Crystal record: Bi2MnNiO6 (P21/c)

The starting structure is Materials Project mp-555839.

Method
VASP relaxed the atoms and the lattice in PBE+U, with PBE PAW potentials (O, Mn_pv, Ni_pv, Bi), a 520 eV cutoff, Gaussian smearing of 0.05 eV, U = 3.9 eV on Mn d, U = 6.2 eV on Ni d and 5×4×3 k-points along the computed cell's own vectors. r2SCAN was run once at that geometry, with no U, from the same starting spins. The spins are collinear and spin–orbit coupling is left out, so no moment has an orbital part. An atom's moment is the part within a sphere round it, so the atoms' moments needn't add up to the cell's. In a test, such moments on V to Ni lay typically 0.2 to 0.4 μB from measured ordered moments. In a test, a search of spin orders like the one below ended with antiparallel spins for three in four known antiferromagnets, and with parallel ones for seven in eight ferromagnets.

Computing times, on virtual CPUs of a shared Intel Xeon server
Method | k-points | Work | Runs | Total CPU time
PBE+U (VASP) | 5×4×3 | 1 cell of 20 atoms, relaxed | 8 | 2.6 h
r2SCAN (VASP) | 5×4×3 | 1 cell of 20 atoms, fixed geometry | 1 | 36 min
A total includes any relaxation, mostly from another method's geometry, and further runs for band edges, spin states, other properties or references, whose cells and meshes can differ.

The PBE+U formation energy is against the pure elements, each relaxed by the same method but with no U on Mn or Ni. It includes the fitted corrections of Wang et al. (2021) that the Materials Project uses: −0.687 eV for each O, −1.668 eV for each Mn and −2.541 eV for each Ni. In a test on known compounds, such values lay typically 0.05 eV per atom from measured enthalpies, and over 0.18 in one case of ten. It doesn't show whether the crystal is stable against other compounds.

Structure
The crystal is monoclinic, P21/c (No. 14), with a = 5.413 Å, b = 5.695 Å, c = 9.446 Å, β = 124.8°. These and the sites are of the conventional cell, and the computed one has 20 atoms.

Element | Site | Position | Spin moment in PBE+U (μB) | Spin moment in r2SCAN (μB)
O | 4e | 0.2406, 0.2164, 0.0492 | −0.01 | 0.05
O | 4e | 0.3336, 0.6889, 0.0370 | −0.02 | 0.04
O | 4e | 0.1526, 0.5300, 0.2419 | −0.02 | 0.04
Mn | 2c | 0, 0, 1/2 | 3.23 | 3.00
Ni | 2b | 1/2, 0, 0 | 1.75 | 1.62
Bi | 4e | 0.7343, 0.4417, 0.2440 | 0.02 | 0.02

Results
Net spin moment of the 20-atom cell: PBE+U gives 10.00 μB, r2SCAN gives 10.00 μB
Formation energy: PBE+U gives −1.632 eV/atom
Volume: PBE+U gives 11.96 Å³ per atom

In PBE+U the state given has parallel spins, and a gap at the computed k-points. Its spins started with sizes of 5 μB on Mn and 1 μB on Ni. The crystal was first relaxed from a start with parallel spins, and two other patterns of signs were then tried at that geometry. The first state is the one given. The nearest other had antiparallel spins that cancel, and lay 22 meV per atom of Mn or Ni above it. An order that wasn't tried may lie lower. The relaxation kept the symmetry of the atoms and their starting spins. Any distortions of under 0.02 Å were then averaged out.